Relaxed structures from a DFT study of S on F's site in AlF3 (R-3c)

They can include metastable forms and reference structures, such as a clean host or a free molecule. Learned potentials proposed many of the starting structures, and made any amorphous part.

A periodic cell (Al38F113S, charge +1), relaxed in r2SCAN:
152
Lattice="0 0 -12.4844 7.326 9.8692 4.1615 12.21 -1.4099 -4.1615" pbc="T T T"
Al 12.19 1.61 -14.438
F 6.302 0.34 -13.539
F 11.206 0.447 -13.539
F 8.748 1.053 -13.523
F 11.67 2.975 -13.51
F 13.609 1.377 -13.357
Al 4.883 -0.002 -12.49
Al 9.772 0.01 -12.485
Al 12.209 4.316 -12.434
F 10.846 -1.032 -11.484
F 3.421 -0.383 -11.471
F 10.216 1.416 -11.457
F 8.352 3.118 -11.486
F 15.713 7.427 -11.467
F 8.363 -0.354 -11.441
F 5.268 1.395 -11.43
F 13.231 3.21 -11.433
F 5.909 3.866 -11.45
F 10.788 3.927 -11.397
F 15.677 3.953 -11.41
F 12.693 5.688 -11.429
F 18.242 8.097 -11.413
F 0.861 1.119 -10.996
Al 12.219 -1.385 -10.379
Al 4.878 2.826 -10.408
Al 9.766 2.801 -10.414
Al 14.656 2.901 -10.356
Al 17.107 7.034 -10.413
Al 12.219 7.073 -10.393
S 1.174 0.12 -9.56
F 6.901 0 -9.364
F 8.747 1.726 -9.387
F 3.777 1.79 -9.39
F 13.638 1.786 -9.363
F 6.285 2.459 -9.357
F 4.439 4.221 -9.357
F 9.296 4.183 -9.381
F 6.3 5.932 -9.416
F 11.195 5.938 -9.425
F 16.065 6.005 -9.38
F 8.739 6.648 -9.398
F 11.763 8.459 -9.358
F 16.756 8.474 -9.389
F 11.76 -0.007 -9.316
F 11.182 2.467 -9.348
F 14.198 4.281 -9.34
F 13.63 6.75 -9.324
Al 9.773 5.564 -8.38
Al 7.329 1.402 -8.325
Al 12.216 1.42 -8.314
Al 4.882 5.638 -8.336
Al 14.653 5.672 -8.303
Al 2.436 1.613 -8.22
F 8.372 8.519 -7.587
F 10.306 6.935 -7.351
F 8.359 0.343 -7.283
F 13.238 0.341 -7.29
F 3.412 0.378 -7.345
F 5.889 1.07 -7.292
F 7.755 2.815 -7.298
F 12.656 2.818 -7.272
F 10.792 4.509 -7.328
F 5.904 4.583 -7.292
F 15.686 4.588 -7.304
F 8.365 5.286 -7.281
F 13.229 5.316 -7.258
F 5.331 7.069 -7.327
F 15.088 7.063 -7.267
F 13.224 8.811 -7.289
F 10.813 1.059 -7.235
F 2.972 2.93 -7.213
F 1.063 1.219 -7.097
Al 9.773 8.29 -6.395
Al 4.86 0.019 -6.263
Al 7.334 4.216 -6.252
Al 12.21 4.232 -6.25
Al 9.784 -0.013 -6.237
Al 14.651 8.467 -6.235
F 8.759 7.278 -5.277
F 6.294 -0.346 -5.221
F 4.438 1.434 -5.228
F 9.383 1.386 -5.179
F 14.226 1.408 -5.205
F 6.308 3.147 -5.232
F 11.208 3.162 -5.203
F 8.761 3.864 -5.197
F 13.625 3.889 -5.184
F 6.9 5.597 -5.184
F 11.762 5.648 -5.221
F 16.658 5.641 -5.225
F 13.603 7.41 -5.221
F 18.514 7.384 -5.25
F 6.296 8.036 -5.203
F 11.113 8.136 -5.211
F 16.076 8.125 -5.184
F 11.231 -0.364 -5.121
F 3.87 3.952 -5.15
Al 4.892 2.834 -4.172
Al 9.792 2.812 -4.162
Al 14.667 2.825 -4.185
Al 7.336 7.01 -4.164
Al 17.096 7.039 -4.177
Al 12.182 7.059 -4.18
F 5.91 1.75 -3.153
F 10.878 1.704 -3.152
F 7.825 8.524 -3.209
F 12.578 8.483 -3.154
F 2.845 -0.012 -3.104
F 7.757 0.002 -3.141
F 13.237 2.397 -3.127
F 3.474 2.478 -3.12
F 8.389 2.454 -3.104
F 5.331 4.234 -3.124
F 10.223 4.212 -3.106
F 15.044 4.222 -3.123
F 8.354 5.979 -3.123
F 13.216 6.007 -3.137
F 5.933 6.728 -3.092
F 10.77 6.703 -3.13
F 15.679 6.697 -3.12
F 17.548 8.437 -3.108
Al 2.455 1.423 -2.094
Al 7.325 1.396 -2.1
Al 4.896 5.643 -2.09
Al 9.779 5.636 -2.073
Al 14.643 5.646 -2.09
F 6.895 2.8 -1.068
F 8.767 4.542 -1.068
F 3.872 4.576 -1.062
F 13.614 4.583 -1.053
F 16.075 5.289 -1.054
F 11.169 8.827 -1.068
F 1.406 0.374 -1.014
F 3.857 1.064 -1.032
F 6.316 5.282 -1.041
F 11.196 5.38 -0.996
F 9.33 7.05 -1.048
F 14.233 7.053 -1.042
F 16.093 8.796 -1.049
F 8.738 9.514 -1.018
Al 7.331 4.189 -0.032
Al 9.769 8.447 0
Al 14.648 8.468 -0.016
F 5.909 7.322 0.948
F 3.462 3.174 1.018
F 7.786 5.582 1
F 10.804 7.397 1.023
F 8.346 8.083 1.044
F 13.241 8.14 1.055
Al 7.321 6.959 2.007
F 6.786 8.383 2.976
Al 7.311 9.661 4.015

A periodic cell (Al38F113S, charge +3), relaxed in r2SCAN:
152
Lattice="0 0 -12.4844 7.326 9.8692 4.1615 12.21 -1.4099 -4.1615" pbc="T T T"
F 12.734 -0.193 -15.396
Al 12.131 1.614 -14.438
F 6.343 0.343 -13.547
F 11.212 0.411 -13.518
F 8.766 1.079 -13.533
F 13.611 1.055 -13.458
F 16.121 5.306 -13.499
F 11.73 2.94 -13.441
Al 9.732 0.018 -12.47
Al 4.945 0.05 -12.532
Al 12.217 4.331 -12.395
F 10.806 -1.038 -11.47
F 10.207 1.414 -11.456
F 8.344 3.135 -11.507
F 18.125 8.123 -11.512
F 3.433 -0.309 -11.424
F 8.315 -0.34 -11.45
F 5.284 1.421 -11.446
F 3.42 3.144 -11.42
F 13.231 3.201 -11.405
F 5.889 3.904 -11.448
F 10.775 3.945 -11.395
F 15.671 3.97 -11.387
F 12.681 5.706 -11.392
F 15.664 7.412 -11.439
Al 9.749 2.807 -10.43
Al 4.877 2.855 -10.423
Al 17.041 7.023 -10.401
Al 12.212 7.1 -10.38
Al 14.648 2.957 -10.305
S 0.875 -0.035 -10.023
F 6.855 0.013 -9.37
F 11.848 0.052 -9.43
F 3.782 1.715 -9.396
F 8.72 1.744 -9.396
F 6.261 2.488 -9.362
F 11.176 2.507 -9.367
F 9.257 4.195 -9.401
F 6.318 5.934 -9.38
F 11.172 5.974 -9.398
F 16.757 8.473 -9.387
F 13.648 1.808 -9.341
F 4.423 4.205 -9.316
F 14.16 4.321 -9.309
F 16.06 5.998 -9.325
F 8.736 6.718 -9.333
F 13.617 6.782 -9.295
F 11.749 8.484 -9.312
Al 9.753 5.537 -8.401
Al 7.292 1.434 -8.346
Al 12.197 1.456 -8.327
Al 4.891 5.636 -8.305
Al 14.622 5.692 -8.26
Al 2.559 1.635 -8.145
F 1.081 0.934 -7.45
F 3.463 0.347 -7.342
F 8.268 0.339 -7.313
F 13.179 0.362 -7.265
F 5.862 1.092 -7.292
F 10.73 1.086 -7.342
F 7.737 2.833 -7.297
F 12.63 2.841 -7.259
F 10.77 4.536 -7.306
F 5.903 4.601 -7.253
F 8.362 5.318 -7.28
F 10.289 6.939 -7.31
F 5.33 7.077 -7.29
F 2.947 2.956 -7.17
F 15.596 4.575 -7.229
F 13.185 5.361 -7.226
F 15.083 7.083 -7.244
F 13.169 8.804 -7.244
F 8.271 8.859 -7.245
Al 9.68 0.068 -6.301
Al 10.333 8.242 -6.286
Al 4.912 0.028 -6.204
Al 7.341 4.231 -6.246
Al 12.2 4.251 -6.226
Al 14.659 8.475 -6.203
Al 19.506 8.455 -6.214
F 6.326 -0.276 -5.159
F 11.156 -0.159 -5.22
F 14.18 1.396 -5.157
F 4.438 1.473 -5.231
F 9.309 1.468 -5.232
F 6.313 3.22 -5.181
F 11.197 3.19 -5.183
F 8.767 3.932 -5.2
F 16.61 5.637 -5.154
F 6.999 5.707 -5.21
F 11.772 5.725 -5.199
F 18.497 7.405 -5.191
F 6.302 8.041 -5.208
F 8.926 8.001 -5.237
F 16.097 8.162 -5.168
F 13.604 3.903 -5.14
F 3.864 3.989 -5.123
F 13.716 7.36 -5.131
F 11.457 8.269 -5.06
Al 9.762 2.854 -4.17
Al 14.631 2.826 -4.133
Al 4.879 2.859 -4.145
Al 17.069 7.05 -4.132
Al 7.158 6.995 -4.027
Al 12.345 7.011 -4.031
F 8.402 6.066 -3.202
F 2.797 0.017 -3.095
F 7.786 0.024 -3.122
F 10.817 1.736 -3.132
F 5.898 1.763 -3.139
F 13.21 2.42 -3.065
F 3.444 2.497 -3.105
F 8.366 2.511 -3.112
F 10.222 4.249 -3.107
F 15.069 4.197 -3.06
F 5.292 4.253 -3.08
F 5.775 6.72 -3.055
F 10.819 6.743 -3.121
F 15.655 6.712 -3.078
F 7.672 8.445 -3.135
F 17.516 8.467 -3.074
F 13.242 5.89 -3.05
F 12.71 8.437 -3.004
Al 2.421 1.45 -2.093
Al 7.339 1.434 -2.111
Al 9.8 5.666 -2.069
Al 4.802 5.618 -2.011
Al 14.687 5.628 -2.014
F 6.885 2.82 -1.064
F 8.733 4.601 -1.101
F 9.344 7.08 -1.058
F 8.743 9.536 -1.066
F 1.337 0.35 -1.004
F 3.824 1.062 -1.018
F 3.837 4.527 -1.005
F 13.658 4.579 -0.966
F 6.283 5.312 -1.025
F 11.213 5.37 -0.995
F 14.24 7.067 -1.013
F 16.095 8.841 -1.034
F 11.179 8.864 -1.033
Al 19.316 8.448 -0.297
Al 7.321 4.217 -0.037
Al 9.759 8.473 0.005
Al 14.648 8.492 0.01
F 7.793 5.595 1.019
F 5.892 7.355 1.014
F 10.791 7.432 1.045
F 8.325 8.098 1.042
F 13.228 8.176 1.079
Al 7.323 6.963 2.021
F 6.829 8.391 3.057

A periodic cell (Al38F113S, atomic moments summing to 0.7 μB), relaxed in r2SCAN:
152
Lattice="0 0 -12.4844 7.326 9.8692 4.1615 12.21 -1.4099 -4.1615" pbc="T T T"
F 12.661 0.007 -15.621
Al 12.22 1.454 -14.57
F 11.752 2.871 -13.553
F 6.305 0.344 -13.526
F 11.192 0.407 -13.541
F 8.745 1.055 -13.518
F 13.648 1.283 -13.455
Al 4.879 -0.011 -12.484
Al 9.787 0.004 -12.492
Al 12.215 4.239 -12.485
F 10.845 -1.043 -11.468
F 8.339 3.138 -11.458
F 12.657 5.644 -11.451
F 8.369 -0.358 -11.44
F 5.27 1.395 -11.427
F 10.203 1.405 -11.447
F 13.234 3.176 -11.44
F 5.895 3.873 -11.442
F 10.787 3.888 -11.438
F 15.667 3.945 -11.416
F 15.694 7.407 -11.449
F 18.17 8.089 -11.423
Al 12.225 -1.382 -10.371
Al 4.871 2.822 -10.398
Al 9.77 2.801 -10.417
Al 14.657 2.881 -10.363
Al 12.219 7.04 -10.405
Al 17.114 7.038 -10.403
S 1.341 0 -9.363
F 6.903 0.002 -9.368
F 8.754 1.734 -9.376
F 13.641 1.785 -9.351
F 6.304 2.472 -9.361
F 11.193 2.473 -9.359
F 4.457 4.241 -9.361
F 9.32 4.194 -9.383
F 11.2 5.933 -9.41
F 6.311 5.981 -9.369
F 16.074 5.995 -9.365
F 8.756 6.674 -9.378
F 11.789 8.445 -9.367
F 16.723 8.457 -9.366
F 11.741 -0.015 -9.293
F 3.84 1.79 -9.343
F 14.207 4.266 -9.343
F 13.639 6.724 -9.346
Al 9.77 5.58 -8.364
Al 7.327 1.407 -8.326
Al 12.21 1.417 -8.312
Al 4.882 5.646 -8.322
Al 14.654 5.66 -8.305
Al 2.441 1.565 -8.219
F 8.382 8.611 -7.53
F 8.345 0.341 -7.289
F 13.237 0.35 -7.292
F 3.449 0.401 -7.262
F 5.903 1.068 -7.279
F 10.788 1.087 -7.251
F 7.751 2.817 -7.291
F 12.647 2.822 -7.276
F 10.783 4.519 -7.313
F 5.894 4.568 -7.291
F 15.673 4.579 -7.285
F 8.345 5.282 -7.291
F 13.219 5.315 -7.27
F 10.283 6.951 -7.338
F 5.321 7.052 -7.291
F 15.084 7.055 -7.269
F 13.237 8.803 -7.291
F 10.777 9.466 -7.303
F 2.96 2.919 -7.228
F 1.055 1.258 -7.037
Al 9.767 8.304 -6.346
Al 4.879 0.012 -6.241
Al 9.771 0.002 -6.24
Al 7.323 4.22 -6.248
Al 12.209 4.228 -6.246
Al 14.657 8.464 -6.237
F 8.765 7.174 -5.274
F 6.308 -0.347 -5.202
F 11.191 -0.343 -5.184
F 4.462 1.425 -5.197
F 9.339 1.408 -5.197
F 14.242 1.416 -5.207
F 6.313 3.14 -5.217
F 11.198 3.162 -5.205
F 3.876 3.94 -5.156
F 8.754 3.884 -5.203
F 13.647 3.898 -5.211
F 6.867 5.588 -5.178
F 11.782 5.631 -5.204
F 16.669 5.644 -5.207
F 13.629 7.401 -5.205
F 18.517 7.393 -5.22
F 6.31 8.048 -5.192
F 11.166 8.08 -5.223
F 16.081 8.123 -5.192
Al 4.893 2.833 -4.158
Al 9.768 2.82 -4.164
Al 14.656 2.83 -4.171
Al 7.338 7.004 -4.161
Al 12.197 7.049 -4.167
Al 17.098 7.05 -4.163
F 2.874 -0.002 -3.12
F 7.745 0.001 -3.122
F 5.899 1.751 -3.125
F 10.791 1.75 -3.141
F 3.468 2.483 -3.115
F 8.344 2.476 -3.114
F 13.215 2.498 -3.147
F 5.325 4.23 -3.109
F 10.192 4.227 -3.118
F 15.073 4.239 -3.129
F 8.333 5.961 -3.098
F 13.221 5.995 -3.124
F 5.912 6.709 -3.101
F 10.771 6.703 -3.122
F 15.669 6.713 -3.119
F 7.778 8.451 -3.108
F 12.597 8.474 -3.138
F 17.522 8.46 -3.12
Al 2.452 1.416 -2.089
Al 7.324 1.408 -2.081
Al 4.892 5.643 -2.076
Al 9.774 5.632 -2.071
Al 14.653 5.645 -2.085
F 1.423 0.355 -1.071
F 3.867 1.059 -1.034
F 6.9 2.817 -1.044
F 3.879 4.574 -1.043
F 8.764 4.561 -1.032
F 13.643 4.573 -1.049
F 6.317 5.296 -1.029
F 11.204 5.323 -1.027
F 16.084 5.304 -1.043
F 9.351 7.046 -1.038
F 14.236 7.051 -1.039
F 11.194 8.809 -1.045
F 16.081 8.803 -1.046
F 8.749 9.514 -1.008
Al 7.326 4.218 0
Al 9.778 8.451 0.007
Al 14.657 8.46 -0.001
F 3.446 3.171 1.04
F 7.747 5.621 1.042
F 5.903 7.373 1.01
F 10.797 7.388 1.033
F 8.354 8.1 1.048
F 13.236 8.114 1.047
Al 7.323 7.038 2.07
F 6.859 8.472 3.049
Al 7.34 9.84 4.126

A periodic cell (Al38F113S, charge +2, atomic moments summing to 0.7 μB), relaxed in r2SCAN:
152
Lattice="0 0 -12.4844 7.326 9.8692 4.1615 12.21 -1.4099 -4.1615" pbc="T T T"
F 12.929 -0.295 -15.177
Al 12.157 1.648 -14.436
F 6.296 0.336 -13.538
F 11.178 0.487 -13.526
F 8.734 1.057 -13.517
F 11.7 2.982 -13.474
F 13.607 1.215 -13.374
Al 4.891 0.006 -12.485
Al 9.734 0.014 -12.47
Al 12.219 4.336 -12.405
F 10.839 -1.024 -11.482
F 8.352 3.11 -11.495
F 15.693 7.413 -11.455
F 8.338 -0.353 -11.433
F 3.409 -0.346 -11.404
F 5.276 1.396 -11.425
F 10.21 1.409 -11.449
F 13.242 3.202 -11.425
F 5.91 3.873 -11.445
F 10.793 3.928 -11.385
F 15.673 3.966 -11.398
F 12.707 5.697 -11.406
F 18.22 8.073 -11.432
Al 12.2 -1.407 -10.371
Al 4.888 2.831 -10.416
Al 9.76 2.796 -10.415
Al 17.074 7.017 -10.409
Al 12.216 7.081 -10.378
Al 14.658 2.938 -10.322
S 0.839 0.125 -9.604
F 6.885 -0.004 -9.353
F 11.811 0.011 -9.364
F 3.761 1.738 -9.407
F 8.74 1.719 -9.389
F 13.648 1.786 -9.362
F 9.276 4.173 -9.386
F 6.307 5.908 -9.408
F 11.193 5.927 -9.425
F 16.048 6.002 -9.363
F 8.747 6.661 -9.375
F 16.767 8.474 -9.388
F 6.272 2.454 -9.347
F 11.18 2.468 -9.346
F 4.425 4.198 -9.337
F 14.171 4.298 -9.318
F 13.62 6.769 -9.296
F 11.738 8.458 -9.323
Al 9.774 5.534 -8.391
Al 7.328 1.399 -8.323
Al 12.219 1.429 -8.31
Al 4.884 5.63 -8.328
Al 14.639 5.681 -8.277
Al 2.54 1.646 -8.157
F 10.337 6.91 -7.36
F 8.395 8.616 -7.449
F 8.346 0.333 -7.282
F 13.229 0.34 -7.281
F 3.433 0.364 -7.344
F 10.806 1.044 -7.257
F 1.08 1.117 -7.257
F 5.886 1.072 -7.283
F 7.757 2.812 -7.298
F 12.659 2.82 -7.266
F 10.787 4.495 -7.324
F 5.904 4.578 -7.284
F 15.674 4.588 -7.284
F 8.369 5.293 -7.28
F 5.327 7.06 -7.316
F 13.205 8.807 -7.269
F 3.002 2.959 -7.179
F 13.217 5.327 -7.234
F 15.084 7.068 -7.248
Al 9.882 8.24 -6.399
Al 7.338 4.208 -6.257
Al 4.888 0.012 -6.233
Al 9.768 -0.011 -6.244
Al 12.207 4.229 -6.238
Al 14.644 8.465 -6.215
F 8.754 7.437 -5.266
F 6.309 -0.333 -5.2
F 4.434 1.445 -5.232
F 9.38 1.393 -5.188
F 14.215 1.401 -5.184
F 6.309 3.16 -5.22
F 11.206 3.162 -5.194
F 8.764 3.873 -5.201
F 13.617 3.886 -5.162
F 6.937 5.614 -5.199
F 16.654 5.636 -5.208
F 11.754 5.656 -5.21
F 13.609 7.399 -5.198
F 18.511 7.378 -5.24
F 6.275 8.013 -5.205
F 16.076 8.127 -5.172
F 11.141 8.155 -5.181
F 11.223 -0.356 -5.13
F 3.87 3.974 -5.126
Al 4.891 2.84 -4.161
Al 9.779 2.819 -4.167
Al 14.67 2.825 -4.176
Al 17.087 7.031 -4.16
Al 7.311 6.997 -4.149
Al 12.209 7.041 -4.142
F 5.903 1.743 -3.153
F 7.791 8.543 -3.247
F 2.827 -0.008 -3.099
F 7.762 0 -3.127
F 10.866 1.715 -3.148
F 13.249 2.388 -3.089
F 3.47 2.479 -3.109
F 8.38 2.457 -3.109
F 5.332 4.238 -3.112
F 10.223 4.215 -3.103
F 15.047 4.212 -3.103
F 8.376 6.004 -3.14
F 13.218 5.98 -3.114
F 5.923 6.724 -3.082
F 10.778 6.708 -3.119
F 15.67 6.697 -3.109
F 17.547 8.431 -3.098
F 12.6 8.473 -3.125
Al 2.45 1.427 -2.087
Al 7.317 1.4 -2.102
Al 4.886 5.637 -2.073
Al 9.789 5.637 -2.063
Al 14.65 5.642 -2.069
F 6.886 2.803 -1.07
F 8.764 4.546 -1.076
F 11.175 8.835 -1.052
F 1.401 0.359 -0.993
F 3.842 1.055 -1.012
F 3.872 4.564 -1.049
F 13.63 4.583 -1.021
F 6.317 5.288 -1.034
F 16.087 5.282 -1.048
F 11.205 5.38 -0.985
F 9.333 7.053 -1.046
F 14.232 7.053 -1.029
F 16.095 8.796 -1.037
F 8.745 9.513 -1.048
Al 7.333 4.188 -0.035
Al 9.768 8.447 0.006
Al 14.647 8.468 -0.002
F 3.461 3.163 1.031
F 7.802 5.572 1.005
F 5.908 7.322 0.97
F 10.801 7.404 1.037
F 8.337 8.081 1.041
F 13.232 8.153 1.073
Al 7.327 6.938 2.009
F 6.816 8.346 3.016
Al 7.281 9.671 3.991

A periodic cell (Al38F113S, charge +5), relaxed in r2SCAN:
152
Lattice="0 0 -12.4844 7.326 9.8692 4.1615 12.21 -1.4099 -4.1615" pbc="T T T"
F 12.701 -0.157 -15.516
Al 12.205 1.422 -14.489
F 6.502 0.301 -13.617
F 8.845 1.095 -13.602
F 11.253 0.308 -13.501
F 13.68 1.03 -13.471
F 11.809 2.82 -13.488
Al 5.105 0.072 -12.691
Al 9.752 -0.019 -12.501
Al 12.236 4.246 -12.447
F 10.774 -1.111 -11.484
F 8.272 -0.353 -11.495
F 5.208 1.364 -11.46
F 10.175 1.367 -11.451
F 5.854 3.864 -11.461
F 12.671 5.682 -11.457
F 15.73 7.432 -11.478
F 2.875 0.305 -11.445
F 3.4 3.091 -11.408
F 8.307 3.15 -11.427
F 13.255 3.175 -11.405
F 10.778 3.893 -11.434
F 15.652 4.021 -11.38
F 18.22 8.086 -11.439
Al 12.275 7.104 -10.456
Al 4.855 2.845 -10.417
Al 9.753 2.77 -10.448
Al 17.105 7.018 -10.392
Al 14.668 2.972 -10.293
S 2.131 -0.188 -10.23
F 11.795 -0.015 -9.45
F 6.8 0.031 -9.382
F 3.736 1.634 -9.362
F 8.703 1.772 -9.364
F 13.667 1.753 -9.385
F 6.224 2.486 -9.355
F 11.193 2.493 -9.394
F 9.307 4.215 -9.37
F 11.261 5.96 -9.434
F 8.704 6.829 -9.382
F 16.727 8.448 -9.396
F 4.391 4.216 -9.34
F 14.137 4.307 -9.28
F 6.315 5.994 -9.348
F 16.081 6.01 -9.312
F 13.633 6.771 -9.326
F 11.77 8.493 -9.322
Al 9.762 5.697 -8.658
Al 12.194 1.358 -8.41
Al 7.263 1.438 -8.348
Al 4.848 5.67 -8.326
Al 14.636 5.695 -8.276
Al 2.49 1.709 -8.039
F 1.031 1.026 -7.364
F 10.718 1.116 -7.388
F 13.156 0.315 -7.284
F 3.392 0.392 -7.288
F 8.226 0.373 -7.307
F 5.824 1.128 -7.282
F 12.667 2.754 -7.338
F 7.732 2.868 -7.271
F 5.831 4.55 -7.311
F 10.207 6.794 -7.28
F 5.348 7.045 -7.266
F 13.079 8.863 -7.276
F 3.056 3.021 -7.165
F 15.59 4.587 -7.228
F 8.388 5.336 -7.196
F 13.12 5.325 -7.219
F 14.948 7.071 -7.204
F 10.692 4.525 -7.108
F 8.57 8.671 -6.79
Al 9.677 0.095 -6.352
Al 12.339 4.065 -6.294
Al 4.867 0.07 -6.181
Al 7.14 4.168 -6.247
Al 14.566 8.513 -6.242
Al 9.757 5.662 -5.947
F 10.555 8.746 -5.566
F 11.129 -0.093 -5.268
F 9.319 1.58 -5.298
F 8.787 -0.997 -5.239
F 6.315 -0.324 -5.233
F 14.184 1.397 -5.179
F 4.413 1.479 -5.184
F 11.274 3.197 -5.151
F 8.942 4.178 -5.237
F 6.84 5.548 -5.161
F 16.597 5.641 -5.174
F 11.406 5.798 -5.186
F 18.453 7.375 -5.244
F 13.317 7.45 -5.235
F 6.414 8.031 -5.238
F 15.934 8.127 -5.169
F 6.34 3.105 -5.139
F 13.629 3.945 -5.129
F 3.889 4.009 -5.099
F 8.883 6.894 -5.087
Al 11.985 -1.248 -4.372
Al 17.016 7.076 -4.177
Al 9.859 2.785 -4.102
Al 14.653 2.804 -4.115
Al 4.854 2.851 -4.089
Al 7.245 6.942 -4.058
Al 12.283 6.987 -3.907
F 7.824 0.087 -3.225
F 8.361 2.597 -3.194
F 7.802 8.431 -3.218
F 12.519 8.527 -3.154
F 17.465 8.509 -3.157
F 2.802 0.012 -3.101
F 10.81 1.665 -3.122
F 5.894 1.761 -3.094
F 13.208 2.408 -3.1
F 3.416 2.498 -3.083
F 5.301 4.246 -3.065
F 15.084 4.185 -3.06
F 10.236 4.256 -3.123
F 13.208 5.836 -3.083
F 5.816 6.73 -3.078
F 15.584 6.714 -3.128
F 10.733 6.768 -3.104
F 8.267 5.905 -2.998
Al 7.419 1.472 -2.16
Al 2.393 1.426 -2.102
Al 7.289 9.81 -2.105
Al 4.828 5.638 -2.021
Al 9.746 5.614 -1.982
Al 14.696 5.615 -2.021
F 14.233 7.07 -1.051
F 8.726 9.5 -1.085
F 1.359 0.331 -0.988
F 3.859 1.027 -1.039
F 6.931 2.8 -1.05
F 3.837 4.537 -1.005
F 8.781 4.525 -0.981
F 13.684 4.557 -0.992
F 6.29 5.304 -1.009
F 11.235 5.302 -1.046
F 16.132 5.352 -1.035
F 9.359 7.039 -0.999
F 11.173 8.852 -1.032
Al 7.306 4.22 0.005
Al 9.74 8.475 0.007
Al 14.695 8.497 -0.029
F 5.81 7.423 1.04
F 8.283 8.132 1.02
F 7.715 5.635 1.065
F 10.795 7.444 1.065
F 13.276 8.199 1.055
Al 7.233 7.072 2.011
F 6.864 8.513 3.112

A periodic cell (Al38F113S, charge +4, atomic moments summing to 0.8 μB), relaxed in r2SCAN:
152
Lattice="0 0 -12.4844 7.326 9.8692 4.1615 12.21 -1.4099 -4.1615" pbc="T T T"
F 12.669 -0.037 -15.577
Al 12.242 1.388 -14.52
F 6.464 0.31 -13.604
F 8.836 1.083 -13.588
F 11.249 0.308 -13.51
F 13.705 1 -13.501
F 11.828 2.798 -13.501
Al 5.075 0.05 -12.647
Al 9.773 -0.031 -12.51
Al 12.242 4.229 -12.475
F 10.796 -1.124 -11.489
F 8.304 -0.353 -11.488
F 5.251 1.361 -11.453
F 10.203 1.355 -11.454
F 12.679 5.669 -11.478
F 15.693 7.4 -11.466
F 3.137 -0.199 -11.374
F 3.432 3.105 -11.416
F 8.334 3.134 -11.445
F 13.262 3.169 -11.427
F 5.882 3.852 -11.449
F 10.795 3.878 -11.439
F 15.661 3.985 -11.404
F 18.137 8.119 -11.441
Al 9.775 2.751 -10.456
Al 12.284 7.087 -10.464
Al 4.875 2.817 -10.405
Al 17.11 7.025 -10.413
Al 14.675 2.931 -10.327
F 11.815 -0.019 -9.464
F 6.85 0.001 -9.361
F 3.82 1.67 -9.362
F 8.739 1.75 -9.366
F 13.674 1.746 -9.391
F 6.281 2.474 -9.353
F 11.2 2.474 -9.38
F 4.423 4.216 -9.353
F 9.311 4.194 -9.383
F 11.284 5.925 -9.44
F 6.323 5.987 -9.362
F 8.738 6.796 -9.405
F 16.71 8.427 -9.377
F 14.166 4.279 -9.302
F 16.104 5.984 -9.332
F 13.652 6.745 -9.349
F 11.792 8.464 -9.325
Al 9.782 5.668 -8.666
Al 12.22 1.342 -8.401
Al 4.85 5.67 -8.352
Al 7.307 1.41 -8.334
Al 14.659 5.674 -8.301
Al 2.528 1.637 -8.129
F 1.067 0.987 -7.388
F 10.779 1.073 -7.35
F 13.203 0.301 -7.308
F 3.441 0.377 -7.288
F 8.301 0.374 -7.282
F 5.875 1.117 -7.265
F 12.687 2.748 -7.331
F 7.757 2.861 -7.267
F 5.84 4.553 -7.321
F 10.229 6.778 -7.29
F 5.338 7.043 -7.289
F 13.138 8.841 -7.283
F 3.018 2.963 -7.193
F 15.601 4.572 -7.236
F 8.394 5.322 -7.209
F 13.136 5.315 -7.242
F 14.989 7.057 -7.238
F 8.335 8.791 -7.215
F 10.697 4.498 -7.148
Al 9.753 0.037 -6.302
Al 12.361 4.067 -6.294
Al 7.142 4.159 -6.261
Al 14.608 8.492 -6.251
Al 4.89 0.062 -6.181
S 9.637 9.018 -6.059
Al 9.77 5.624 -5.973
F 9.381 1.54 -5.275
F 8.947 4.162 -5.252
F 6.416 8.02 -5.25
F 11.073 8.575 -5.274
F 6.329 -0.307 -5.203
F 11.18 -0.236 -5.229
F 14.2 1.412 -5.192
F 4.425 1.466 -5.182
F 11.277 3.212 -5.161
F 6.849 5.539 -5.169
F 16.62 5.631 -5.181
F 11.421 5.769 -5.227
F 13.424 7.412 -5.242
F 18.492 7.365 -5.249
F 15.997 8.115 -5.199
F 6.347 3.098 -5.148
F 13.65 3.944 -5.141
F 3.899 3.977 -5.125
F 8.891 6.869 -5.118
Al 12.123 -1.328 -4.237
Al 17.05 7.065 -4.185
Al 4.861 2.837 -4.093
Al 9.869 2.774 -4.095
Al 14.667 2.796 -4.113
Al 7.234 6.943 -4.07
Al 12.259 7.061 -3.983
F 7.826 0.059 -3.196
F 8.363 2.572 -3.199
F 7.811 8.403 -3.211
F 17.497 8.482 -3.162
F 2.849 0.005 -3.107
F 10.815 1.701 -3.099
F 5.908 1.756 -3.103
F 3.441 2.489 -3.071
F 13.225 2.456 -3.095
F 5.312 4.243 -3.083
F 15.088 4.21 -3.093
F 10.224 4.266 -3.143
F 13.192 5.896 -3.132
F 5.817 6.717 -3.085
F 15.605 6.725 -3.146
F 10.734 6.768 -3.136
F 12.601 8.516 -3.112
F 8.27 5.905 -3.022
Al 2.412 1.411 -2.082
Al 7.412 1.452 -2.147
Al 14.677 5.636 -2.064
Al 7.323 9.809 -2.122
Al 4.838 5.625 -2.025
Al 9.754 5.624 -2.002
F 6.941 2.804 -1.058
F 11.23 5.292 -1.059
F 16.112 5.34 -1.058
F 14.228 7.075 -1.068
F 16.114 8.844 -1.07
F 8.753 9.503 -1.087
F 1.413 0.339 -1.014
F 3.862 1.022 -1.008
F 3.854 4.53 -1.011
F 8.784 4.534 -0.998
F 13.669 4.569 -1.036
F 6.302 5.295 -1.018
F 9.367 7.046 -1.016
F 11.199 8.834 -1.032
Al 7.318 4.215 0.006
Al 9.763 8.476 0.007
Al 14.698 8.485 -0.027
F 5.835 7.407 1.029
F 8.305 8.132 1.013
F 13.269 8.185 1.043
F 7.73 5.635 1.058
F 10.8 7.418 1.061
Al 7.254 7.082 2.021
F 6.896 8.489 3.12
